Computed properties of La2YBiTe2 (Imm2)

La2YBiTe2 was built from Y3BiTe2 (Immm) by replacing 66.7% of the Y by La in an ordered pattern.

Method
Our DFT code relaxed the cell in r2SCAN, with our DFT code's soft PAW datasets, plane waves to 500 eV, Gaussian smearing of 0.1 eV. A copy was also relaxed with the hybrid HSE06 (our DFT code) and PBEsol (our DFT code).

Computing times, on virtual CPUs of a shared AMD EPYC server
Method | k-points | One run
r2SCAN (our DFT code) | 9×9×9 | 3.2 min on 1 CPU
r2SCAN (VASP) | 9×9×9 | not given
PBEsol (our DFT code) | 9×9×9 | 1.9 min on 1 CPU
r2SCAN+SOC (our DFT code) | 9×9×9 | 3.8 min on 4 CPUs
TM (VASP) | 9×9×9 | not given
HSE06 (our DFT code) | 7×7×7 | 74 s on 8 CPUs
HSE12 (our DFT code) | 7×7×7 | 1.7 min on 8 CPUs
One run is the wall time to compute the 6-atom cell from scratch, at fixed geometry with those k-points, plus any analysis of its bands, orbitals and charges, which differs between methods.

HSE06 tends to make a metal's bands too wide and its moments too large, so a GGA is often nearer to measurement. The density of states is a broadened average over interpolated bands, and can be 20% or more from the value at the Fermi level itself. The k-mesh alone can make changes of about 3% in the density of states, so its trend here is hardly resolved.

Structure
The crystal is orthorhombic (Imm2). Its primitive cell in fractional coordinates:
a, b, c = 4.542, 6.467, 7.898 Å; α, β, γ = 114.17°, 106.71°, 90°
La 0.9979 0.9979 0.9957
La 0.3369 0.3369 0.6738
Y 0.6657 0.6657 0.3313
Te 0.667 0.167 0.3341
Te 0.3243 0.8243 0.6485
Bi 0.0083 0.5083 0.0166

Properties
Formation energy (eV/atom): r2SCAN gives −1.585, HSE06 gives −1.574, PBEsol gives −1.368
Volume per atom (Å³): r2SCAN gives 33.47, HSE06 gives 32.98, PBEsol gives 31.98
Bulk modulus (GPa): PBEsol gives 61
Density of states at E_F (states/eV per atom): r2SCAN gives 0.54, HSE06 gives 0.44, PBEsol gives 0.55
Shear modulus (GPa): PBEsol gives 28
Debye temperature from elasticity (K): PBEsol gives 208

It has no band gap in r2SCAN, and the states at the Fermi level are mainly La d and Y d. It has none in HSE06 or HSE12 either.

Stability
At 0 K, PBEsol finds no imaginary vibration at the zone centre.